Relaxed structures: Co5Ni2SiGe3

In Co5Ni2SiGe3 at 6 GPa, every Ni atom was replaced by Pd or Pt. Each began in the structure of Co5Ni2SiGe3, and the atoms and the lattice relaxed at 6 GPa within its symmetry.

Co5Ni2SiGe3 (P-6m2), at 6 GPa, spin-polarized, relaxed in r2SCAN (VASP) (doubtful):
{"group": "P-6m2", "cell": {"a": 3.889, "c": 9.665}, "sites": [["Co", "1d", "1/3", "2/3", 0.5], ["Co", "2i", "2/3", "1/3", 0.1187], ["Co", "2i", "2/3", "1/3", 0.3756], ["Ge", "1a", 0, 0, 0], ["Ge", "2h", "1/3", "2/3", 0.2492], ["Ni", "2g", 0, 0, 0.2479], ["Si", "1b", 0, 0, 0.5]]}

Co5Pd2SiGe3 (P-6m2), at 6 GPa, spin-polarized, relaxed in PBEsol (Quantum ESPRESSO):
{"group": "P-6m2", "cell": {"a": 3.982, "c": 10.024}, "sites": [["Co", "1d", "1/3", "2/3", 0.5], ["Co", "2i", "2/3", "1/3", 0.1128], ["Co", "2i", "2/3", "1/3", 0.3811], ["Ge", "1a", 0, 0, 0], ["Ge", "2h", "1/3", "2/3", 0.2616], ["Pd", "2g", 0, 0, 0.2467], ["Si", "1b", 0, 0, 0.5]]}

Co5Pd2SiGe3 (P-6m2), at 6 GPa, spin-polarized, relaxed in r2SCAN (VASP) (doubtful):
{"group": "P-6m2", "cell": {"a": 3.976, "c": 10.545}, "sites": [["Co", "1d", "1/3", "2/3", 0.5], ["Co", "2i", "2/3", "1/3", 0.1076], ["Co", "2i", "2/3", "1/3", 0.382], ["Ge", "1a", 0, 0, 0], ["Ge", "2h", "1/3", "2/3", 0.2818], ["Pd", "2g", 0, 0, 0.2343], ["Si", "1b", 0, 0, 0.5]]}

Co5Pt2SiGe3 (P-6m2), at 6 GPa, spin-polarized, relaxed in PBEsol (Quantum ESPRESSO):
{"group": "P-6m2", "cell": {"a": 3.959, "c": 10.438}, "sites": [["Co", "1d", "1/3", "2/3", 0.5], ["Co", "2i", "2/3", "1/3", 0.1079], ["Co", "2i", "2/3", "1/3", 0.3808], ["Ge", "1a", 0, 0, 0], ["Ge", "2h", "1/3", "2/3", 0.28], ["Pt", "2g", 0, 0, 0.236], ["Si", "1b", 0, 0, 0.5]]}

Co5Pt2SiGe3 (P-6m2), at 6 GPa, spin-polarized, relaxed in r2SCAN (VASP) (doubtful):
{"group": "P-6m2", "cell": {"a": 3.979, "c": 10.73}, "sites": [["Co", "1d", "1/3", "2/3", 0.5], ["Co", "2i", "2/3", "1/3", 0.1055], ["Co", "2i", "2/3", "1/3", 0.3839], ["Ge", "1a", 0, 0, 0], ["Ge", "2h", "1/3", "2/3", 0.2862], ["Pt", "2g", 0, 0, 0.2317], ["Si", "1b", 0, 0, 0.5]]}
